Monoclinic Pt3Ag7 from first principles

Pt3Ag7 was derived from Pd3Ag7 (C2/m) by replacing Pd by Pt.

How was it computed?
Structure relaxed by r2SCAN in a DFT program. Relaxed separately: the hybrid HSE06, PBEsol and the machine-learned potential PET-MAD-S 1.6.

Computing times, on virtual CPUs of a shared AMD EPYC server
Method | k-points | One run
r2SCAN | 8×8×6 | 1.7 min on 2 CPUs
PBEsol | 8×8×6 | 98 s on 1 CPU
HSE06 | 8×8×6 | 66 s on 16 CPUs
PET-MAD-S 1.6 | n/a | under 1 s on 1 CPU
One run is the wall time to compute the 10-atom cell from scratch, at fixed geometry with those k-points, plus any analysis of its bands, orbitals and charges, which differs between methods.

HSE06 tends to make a metal's bands too wide and its moments too large, so a GGA is often nearer to measurement. The density of states is a broadened average over interpolated bands, and can be 20% or more from the value at the Fermi level itself.

Where are the atoms?
{"space_group": "C2/m (No. 12)", "abc_angstrom": [14.554, 4.058, 5.715], "angles": [90, 101.67, 90], "sites": [["Pt", "2a", 0, 0, 0], ["Pt", "4i", 0.2012, 0, 0.594], ["Ag", "2c", 0, 0, 0.5], ["Ag", "4i", 0.2, 0, 0.0977], ["Ag", "4i", 0.6005, 0, 0.2983], ["Ag", "4i", 0.3998, 0, 0.2022]]}

What does the calculation predict?
Property | Method and value
Formation energy (eV/atom) | r2SCAN gives −0.009, HSE06 gives −0.011, PBEsol gives 0.024, PET-MAD-S 1.6 gives −0.003
Volume per atom (Å³) | r2SCAN gives 16.53, HSE06 gives 16.72, PBEsol gives 16.02, PET-MAD-S 1.6 gives 16.57
Bulk modulus (GPa) | r2SCAN gives 143, PBEsol gives 161, PET-MAD-S 1.6 gives 122
Density of states within 0.4 eV of E_F (states/eV per atom) | r2SCAN gives 0.35, HSE06 gives 0.25, PBEsol gives 0.41
Shear modulus (GPa) | r2SCAN gives 39, PBEsol gives 45, PET-MAD-S 1.6 gives 35
Debye temperature from elasticity (K) | r2SCAN gives 224, PBEsol gives 239, PET-MAD-S 1.6 gives 213

It has no band gap in r2SCAN. It has none in HSE06 either.

What is known of its stability?
At 0 K, PBEsol finds no imaginary vibration at the zone centre.